MoMnIr2 (P4/mmm)

This crystal was derived from VMnIr2 (P4/mmm) by replacing V by Mo.

Method
VASP relaxed the cell in PBEsol, with PBE PAW potentials (Mn_pv, Mo_sv, Ir), a 500 eV cutoff, Gaussian smearing of 0.1 eV. A copy was also relaxed with the machine-learned potential MACE-MPA-0.

Computing times, on virtual CPUs of a shared Intel Xeon server
Method | k-points | One run
PBEsol (VASP) | 10×10×10 | not given
v2-sregTM (VASP) | 10×10×10 | not given
r2SCAN (VASP) | 10×10×10 | not given
RPA@PBEsol (VASP) | n/a | not given
MACE-MPA-0 | n/a | under 1 s on 1 CPU
PBEsol+DMFT (w2dynamics) | 16×16×16 | 16 min on 8 CPUs
One run is the wall time to compute the 4-atom cell from scratch, at fixed geometry with those k-points, plus any analysis of its bands, orbitals and charges, which differs between methods. The RPA's time for a cell covers about twenty starts of its program, on the primitive cell and several k-meshes, which count as one run. DMFT's k-points and times are for primitive cells, which can have fewer atoms, and one run covers its bands and all the iterations of its loop.

The formation energy's elemental references include antiferromagnetic fcc Mn. The Fermi velocity is from interpolated bands, which at times puts it 10 to 20% too low. The density of states is a broadened average over interpolated bands, and can be 20% or more from the value at the Fermi level itself. Bulk MoMnIr2 was computed with parallel spins. At its relaxed geometry under PBEsol, the lower of two antiparallel starts ends about 35 meV per magnetic atom higher, and no other order was tried.

Structure
data_MoMnIr2
_symmetry_space_group_name_H-M 'P4/mmm'
_symmetry_Int_Tables_number 123
_cell_length_a 3.797
_cell_length_b 3.797
_cell_length_c 3.772
_cell_angle_alpha 90
_cell_angle_beta 90
_cell_angle_gamma 90
loop_
_atom_site_label
_atom_site_fract_x
_atom_site_fract_y
_atom_site_fract_z
Mo1 0 0 0
Mn1 0.5 0.5 0
Ir1 0 0.5 0.5

Stability
At 0 K, PBEsol finds no imaginary vibration at the zone centre. The RPA's numerical error is about 5 meV per atom in a crystal with a clear gap and 15 in one without (40 in a magnetic metal), or at times three times that, so it doesn't resolve smaller differences. Its formation energies count from magnetic elements whose own energies can be 0.1 to 0.2 eV per atom off. In RPA@PBEsol (VASP), at the PBEsol geometry and so with some strain energy, this crystal's formation energy from the elements is −0.269 eV/atom.

Properties
Property | PBEsol | MACE-MPA-0
Formation energy (eV/atom) | −0.268 | −0.249
Spin moment per atom (μB) | 0.27 | n/a
Volume per atom (Å³) | 13.60 | 14.12
Bulk modulus (GPa) | 316 | 255
Density of states at E_F (states/eV per atom) | 0.57 | n/a
Shear modulus (GPa) | 199 | 169
Debye temperature from elasticity (K) | 482 | 447
Highest phonon at Γ (cm⁻¹) | 204 | 199
Mean Fermi velocity (10⁵ m/s) | 5.1 | n/a

It has no band gap in PBEsol, and the states at the Fermi level are mainly Ir d, Mn d and Mo d. Dynamical mean-field theory (PBEsol+DMFT in w2dynamics; U = 6 eV and J = 0.76 eV on Mn d; U = 3.2 eV and J = 0.53 eV on Mo d) describes the paramagnet at 600 K. Such results depend on U and J. The paramagnet is a metal whose quasiparticles are damped, so its mass enhancement is rough. It has a mass enhancement of 2.0 and unscreened d moments of up to 1.1 μB.